Relaxed structures: MgO

Biaxial strain was applied to MgO in the (001) plane. Positive strain is tensile. The atoms and the rest of the lattice relaxed, so that the only stress is the imposed one.

MgO (Fm-3m), -1.2% biaxial strain in the (001) plane, relaxed in PBE (VASP):
{"group": "I4/mmm", "cell": {"a": 2.967, "c": 4.282}, "sites": [["Mg", "2a", 0, 0, 0], ["O", "2b", 0, 0, 0.5]]}

MgO (Fm-3m), +1.2% biaxial strain in the (001) plane, relaxed in PBE (VASP):
{"group": "I4/mmm", "cell": {"a": 3.039, "c": 4.214}, "sites": [["Mg", "2a", 0, 0, 0], ["O", "2b", 0, 0, 0.5]]}

MgO (Fm-3m), +2.4% biaxial strain in the (001) plane, relaxed in PBE (VASP):
{"group": "I4/mmm", "cell": {"a": 3.075, "c": 4.184}, "sites": [["Mg", "2a", 0, 0, 0], ["O", "2b", 0, 0, 0.5]]}

MgO (Fm-3m), +2.4% biaxial strain in the (001) plane, other dimensions held, relaxed in PBE (VASP):
{"group": "I4/mmm", "cell": {"a": 3.075, "c": 4.247}, "sites": [["Mg", "2a", 0, 0, 0], ["O", "2b", 0, 0, 0.5]]}
